Relaxed structures: LiNi2P2

Biaxial strain was applied to LiNi2P2 in the (001) plane. Positive strain is tensile. The atoms and the rest of the lattice relaxed, so that the only stress is the imposed one.

LiNi2P2 (I4/mmm), relaxed in optB88-vdW (VASP):
{"group": "I4/mmm", "cell": {"a": 3.79, "c": 9.178}, "sites": [["Li", "2a", 0, 0, 0], ["Ni", "4d", 0, 0.5, 0.25], ["P", "4e", 0, 0, 0.3812]]}

LiNi2P2 (I4/mmm), relaxed in SG4 (VASP):
{"group": "I4/mmm", "cell": {"a": 3.722, "c": 9.09}, "sites": [["Li", "2a", 0, 0, 0], ["Ni", "4d", 0, 0.5, 0.25], ["P", "4e", 0, 0, 0.3817]]}

LiNi2P2 (I4/mmm), relaxed in HSE06 (our DFT code):
{"group": "I4/mmm", "cell": {"a": 3.744, "c": 9.027}, "sites": [["Li", "2a", 0, 0, 0], ["Ni", "4d", 0, 0.5, 0.25], ["P", "4e", 0, 0, 0.3815]]}

LiNi2P2 (I4/mmm), +1.5% biaxial strain in the (001) plane, relaxed in r2SCAN (our DFT code):
{"group": "I4/mmm", "cell": {"a": 3.795, "c": 9.025}, "sites": [["Li", "2a", 0, 0, 0], ["Ni", "4d", 0, 0.5, 0.25], ["P", "4e", 0, 0, 0.3798]]}

LiNi2P2 (I4/mmm), +1.5% biaxial strain in the (001) plane, relaxed in PBEsol (our DFT code):
{"group": "I4/mmm", "cell": {"a": 3.785, "c": 8.982}, "sites": [["Li", "2a", 0, 0, 0], ["Ni", "4d", 0, 0.5, 0.25], ["P", "4e", 0, 0, 0.3794]]}

LiNi2P2 (I4/mmm), +1.5% biaxial strain in the (001) plane, relaxed in SG4 (VASP):
{"group": "I4/mmm", "cell": {"a": 3.778, "c": 8.981}, "sites": [["Li", "2a", 0, 0, 0], ["Ni", "4d", 0, 0.5, 0.25], ["P", "4e", 0, 0, 0.3801]]}

LiNi2P2 (I4/mmm), +1.5% biaxial strain in the (001) plane, relaxed in HSE06 (our DFT code):
{"group": "I4/mmm", "cell": {"a": 3.8, "c": 8.926}, "sites": [["Li", "2a", 0, 0, 0], ["Ni", "4d", 0, 0.5, 0.25], ["P", "4e", 0, 0, 0.3799]]}

LiNi2P2 (I4/mmm), +3% biaxial strain in the (001) plane, relaxed in r2SCAN (our DFT code):
{"group": "I4/mmm", "cell": {"a": 3.851, "c": 8.931}, "sites": [["Li", "2a", 0, 0, 0], ["Ni", "4d", 0, 0.5, 0.25], ["P", "4e", 0, 0, 0.3783]]}

LiNi2P2 (I4/mmm), +3% biaxial strain in the (001) plane, relaxed in PBEsol (our DFT code):
{"group": "I4/mmm", "cell": {"a": 3.841, "c": 8.879}, "sites": [["Li", "2a", 0, 0, 0], ["Ni", "4d", 0, 0.5, 0.25], ["P", "4e", 0, 0, 0.3777]]}

LiNi2P2 (I4/mmm), +3% biaxial strain in the (001) plane, relaxed in SG4 (VASP):
{"group": "I4/mmm", "cell": {"a": 3.834, "c": 8.877}, "sites": [["Li", "2a", 0, 0, 0], ["Ni", "4d", 0, 0.5, 0.25], ["P", "4e", 0, 0, 0.3784]]}

LiNi2P2 (I4/mmm), +3% biaxial strain in the (001) plane, relaxed in HSE06 (our DFT code):
{"group": "I4/mmm", "cell": {"a": 3.856, "c": 8.824}, "sites": [["Li", "2a", 0, 0, 0], ["Ni", "4d", 0, 0.5, 0.25], ["P", "4e", 0, 0, 0.3784]]}

LiNi2P2 (I4/mmm), +4.5% biaxial strain in the (001) plane, relaxed in r2SCAN (our DFT code):
{"group": "I4/mmm", "cell": {"a": 3.908, "c": 8.836}, "sites": [["Li", "2a", 0, 0, 0], ["Ni", "4d", 0, 0.5, 0.25], ["P", "4e", 0, 0, 0.3764]]}

LiNi2P2 (I4/mmm), +4.5% biaxial strain in the (001) plane, relaxed in PBEsol (our DFT code):
{"group": "I4/mmm", "cell": {"a": 3.897, "c": 8.776}, "sites": [["Li", "2a", 0, 0, 0], ["Ni", "4d", 0, 0.5, 0.25], ["P", "4e", 0, 0, 0.3758]]}

LiNi2P2 (I4/mmm), +4.5% biaxial strain in the (001) plane, relaxed in optB88-vdW (VASP):
{"group": "I4/mmm", "cell": {"a": 3.961, "c": 8.862}, "sites": [["Li", "2a", 0, 0, 0], ["Ni", "4d", 0, 0.5, 0.25], ["P", "4e", 0, 0, 0.376]]}

LiNi2P2 (I4/mmm), +4.5% biaxial strain in the (001) plane, relaxed in SG4 (VASP):
{"group": "I4/mmm", "cell": {"a": 3.889, "c": 8.774}, "sites": [["Li", "2a", 0, 0, 0], ["Ni", "4d", 0, 0.5, 0.25], ["P", "4e", 0, 0, 0.3765]]}

LiNi2P2 (I4/mmm), +4.5% biaxial strain in the (001) plane, relaxed in HSE06 (our DFT code):
{"group": "I4/mmm", "cell": {"a": 3.913, "c": 8.694}, "sites": [["Li", "2a", 0, 0, 0], ["Ni", "4d", 0, 0.5, 0.25], ["P", "4e", 0, 0, 0.3763]]}

LiNi2P2 (I4/mmm), +4.5% biaxial strain in the (001) plane, other dimensions held, relaxed in r2SCAN (our DFT code):
{"group": "I4/mmm", "cell": {"a": 3.908, "c": 9.124}, "sites": [["Li", "2a", 0, 0, 0], ["Ni", "4d", 0, 0.5, 0.25], ["P", "4e", 0, 0, 0.3773]]}

LiNi2P2 (I4/mmm), +4.5% biaxial strain in the (001) plane, other dimensions held, relaxed in PBEsol (our DFT code):
{"group": "I4/mmm", "cell": {"a": 3.897, "c": 9.088}, "sites": [["Li", "2a", 0, 0, 0], ["Ni", "4d", 0, 0.5, 0.25], ["P", "4e", 0, 0, 0.3767]]}

LiNi2P2 (I4/mmm), +4.5% biaxial strain in the (001) plane, other dimensions held, relaxed in SG4 (VASP):
{"group": "I4/mmm", "cell": {"a": 3.889, "c": 9.09}, "sites": [["Li", "2a", 0, 0, 0], ["Ni", "4d", 0, 0.5, 0.25], ["P", "4e", 0, 0, 0.3777]]}

LiNi2P2 (I4/mmm), +4.5% biaxial strain in the (001) plane, other dimensions held, relaxed in HSE06 (our DFT code):
{"group": "I4/mmm", "cell": {"a": 3.913, "c": 9.028}, "sites": [["Li", "2a", 0, 0, 0], ["Ni", "4d", 0, 0.5, 0.25], ["P", "4e", 0, 0, 0.378]]}
